Relaxed structures: MgAl2Se4

In MgAl2Se4, a fraction x of the Al atoms was replaced by In. Every composition used one cell of 14 atoms with 4 of these sites, and the atoms and the lattice relaxed.

MgAl2Se4 (Fd-3m), relaxed in r2SCAN (our DFT code):
{"group": "Fd-3m", "origin": 2, "cell": {"a": 10.759}, "sites": [["Al", "16d", 0, 0, 0.5], ["Mg", "8a", 0.125, 0.125, 0.125], ["Se", "32e", 0.0114, 0.0114, 0.7386]]}

MgAl2Se4 (Fd-3m), relaxed in optB86b-vdW (VASP):
{"group": "Fd-3m", "origin": 2, "cell": {"a": 10.787}, "sites": [["Al", "16d", 0, 0, 0.5], ["Mg", "8a", 0.125, 0.125, 0.125], ["Se", "32e", 0.0113, 0.0113, 0.7387]]}

Mg2Al3InSe8 (R-3m), relaxed in PBEsol (our DFT code):
{"group": "R-3m", "cell": {"a": 7.635, "c": 19.079}, "sites": [["Al", "9e", 0, 0.5, 0], ["In", "3b", 0, 0, 0.5], ["Mg", "6c", 0, 0, 0.1262], ["Se", "6c", 0, 0, 0.2614], ["Se", "18h", 0.0218, 0.5109, 0.2593]]}

Mg2Al3InSe8 (R-3m), relaxed in HSE06 (VASP):
{"group": "R-3m", "cell": {"a": 7.646, "c": 19.096}, "sites": [["Al", "9e", 0, 0.5, 0], ["In", "3b", 0, 0, 0.5], ["Mg", "6c", 0, 0, 0.1258], ["Se", "6c", 0, 0, 0.2614], ["Se", "18h", 0.0223, 0.5111, 0.2592]]}

MgAlInSe4 (Imma), relaxed in PBEsol (our DFT code):
{"group": "Imma", "cell": {"a": 7.695, "b": 7.839, "c": 11.069}, "sites": [["Al", "4d", 0.25, 0.25, 0.75], ["In", "4a", 0, 0, 0], ["Mg", "4e", 0, 0.25, 0.3735], ["Se", "8h", 0, 0.0281, 0.7524], ["Se", "8i", 0.2416, 0.25, 0.9813]]}

MgAlInSe4 (Imma), relaxed in optB86b-vdW (VASP):
{"group": "Imma", "cell": {"a": 7.747, "b": 7.882, "c": 11.14}, "sites": [["Al", "4d", 0.25, 0.25, 0.75], ["In", "4a", 0, 0, 0], ["Mg", "4e", 0, 0.25, 0.3736], ["Se", "8h", 0, 0.0273, 0.752], ["Se", "8i", 0.2426, 0.25, 0.9815]]}

MgAlInSe4 (Imma), relaxed in HSE06 (VASP):
{"group": "Imma", "cell": {"a": 7.716, "b": 7.851, "c": 11.076}, "sites": [["Al", "4d", 0.25, 0.25, 0.75], ["In", "4a", 0, 0, 0], ["Mg", "4e", 0, 0.25, 0.3742], ["Se", "8h", 0, 0.028, 0.7525], ["Se", "8i", 0.2411, 0.25, 0.9814]]}

Mg2AlIn3Se8 (R-3m), relaxed in PBEsol (our DFT code):
{"group": "R-3m", "cell": {"a": 7.906, "c": 19.218}, "sites": [["Al", "3a", 0, 0, 0], ["In", "9d", 0, 0.5, 0.5], ["Mg", "6c", 0, 0, 0.3754], ["Se", "6c", 0, 0, 0.2423], ["Se", "18h", 0.0294, 0.5147, 0.7471]]}

Mg2AlIn3Se8 (R-3m), relaxed in HSE06 (VASP):
{"group": "R-3m", "cell": {"a": 7.922, "c": 19.264}, "sites": [["Al", "3a", 0, 0, 0], ["In", "9d", 0, 0.5, 0.5], ["Mg", "6c", 0, 0, 0.3752], ["Se", "6c", 0, 0, 0.2423], ["Se", "18h", 0.0294, 0.5147, 0.7473]]}

MgIn2Se4 (Fd-3m), relaxed in optB86b-vdW (VASP):
{"group": "Fd-3m", "origin": 2, "cell": {"a": 11.37}, "sites": [["In", "16d", 0, 0, 0.5], ["Mg", "8a", 0.125, 0.125, 0.125], ["Se", "32e", 0.0069, 0.0069, 0.7431]]}
